Relaxed structures: CoPdNi2

In CoPdNi2, every Pd atom was replaced by Ru or Pt. Each began in the structure of CoPdNi2, and the atoms and the lattice relaxed within its symmetry.

CoRuNi2 (C2/m), spin-polarized, relaxed in PBE (VASP):
{"group": "C2/m", "cell": {"a": 8.475, "b": 2.542, "c": 4.411, "beta": 100.07}, "sites": [["Co", "2a", 0, 0, 0], ["Ni", "4i", 0.2484, 0.5, 0.245], ["Ru", "2d", 0, 0.5, 0.5]]}

CoRuNi2 (C2/m), spin-polarized, relaxed in PBEsol (our DFT code):
{"group": "C2/m", "cell": {"a": 8.338, "b": 2.51, "c": 4.346, "beta": 100.1}, "sites": [["Co", "2a", 0, 0, 0], ["Ni", "4i", 0.2483, 0.5, 0.2449], ["Ru", "2d", 0, 0.5, 0.5]]}

CoPtNi2 (C2/m), spin-polarized, relaxed in PBEsol (our DFT code):
{"group": "C2/m", "cell": {"a": 8.374, "b": 2.596, "c": 4.401, "beta": 100.74}, "sites": [["Co", "2a", 0, 0, 0], ["Ni", "4i", 0.2466, 0.5, 0.2361], ["Pt", "2d", 0, 0.5, 0.5]]}
